Relaxed structures: InGaZnO4

In InGaZnO4, one O atom in 16 (next to 1 Ga and 3 In) was replaced by N, F or P. All runs used one cell of 28 atoms, in which the atoms and the lattice relaxed.

N substituting for O (next to 1 Ga and 3 In) in InGaZnO4 (R3m), 1 in 16, spin-polarized, relaxed in PBE (VASP):
{"group": "R3m", "cell": {"a": 6.739, "c": 26.145}, "sites": [["Ga", "3a", 0, 0, 0.7866], ["Ga", "9b", 0.0003, 0.5001, 0.7871], ["In", "3a", 0, 0, 0.003], ["In", "9b", 0.1673, 0.3346, 0.3362], ["N", "3a", 0, 0, 0.7116], ["O", "3a", 0, 0, 0.1208], ["O", "3a", 0, 0, 0.2961], ["O", "3a", 0, 0, 0.8627], ["O", "9b", 0.0001, 0.5001, 0.7112], ["O", "9b", 0.0023, 0.5012, 0.864], ["O", "9b", 0.0044, 0.5022, 0.1228], ["O", "9b", 0.1684, 0.3367, 0.6276], ["Zn", "3a", 0, 0, 0.2192], ["Zn", "9b", 0.1668, 0.3335, 0.5511]]}

F substituting for O (next to 1 Ga and 3 In) in InGaZnO4 (R3m), 1 in 16, relaxed in PBE (VASP):
{"group": "R3m", "cell": {"a": 6.741, "c": 26.551}, "sites": [["F", "3a", 0, 0, 0.2886], ["Ga", "3a", 0, 0, 0.2032], ["Ga", "9b", 0.0012, 0.5006, 0.2137], ["In", "3a", 0, 0, 0.9956], ["In", "9b", 0.172, 0.344, 0.3331], ["O", "3a", 0, 0, 0.1307], ["O", "3a", 0, 0, 0.7086], ["O", "3a", 0, 0, 0.8797], ["O", "9b", 0.0035, 0.5018, 0.1376], ["O", "9b", 0.0052, 0.5026, 0.2893], ["O", "9b", 0.0091, 0.5045, 0.8802], ["O", "9b", 0.1692, 0.3384, 0.0365], ["Zn", "3a", 0, 0, 0.7846], ["Zn", "9b", 0.1703, 0.3406, 0.1125]]}

P substituting for O (next to 1 Ga and 3 In) in InGaZnO4 (R3m), 1 in 16, spin-polarized, relaxed in PBE (VASP):
{"group": "R3m", "cell": {"a": 6.787, "c": 26.929}, "sites": [["Ga", "3a", 0, 0, 0.2003], ["Ga", "9b", 0.0024, 0.5012, 0.2141], ["In", "3a", 0, 0, 0.9963], ["In", "9b", 0.1725, 0.3451, 0.3363], ["O", "3a", 0, 0, 0.1316], ["O", "3a", 0, 0, 0.7081], ["O", "3a", 0, 0, 0.88], ["O", "9b", 0.0031, 0.5015, 0.2897], ["O", "9b", 0.0082, 0.5041, 0.7072], ["O", "9b", 0.1689, 0.3377, 0.4696], ["O", "9b", 0.1725, 0.3451, 0.2066], ["P", "3a", 0, 0, 0.2835], ["Zn", "3a", 0, 0, 0.785], ["Zn", "9b", 0.1714, 0.3429, 0.1149]]}
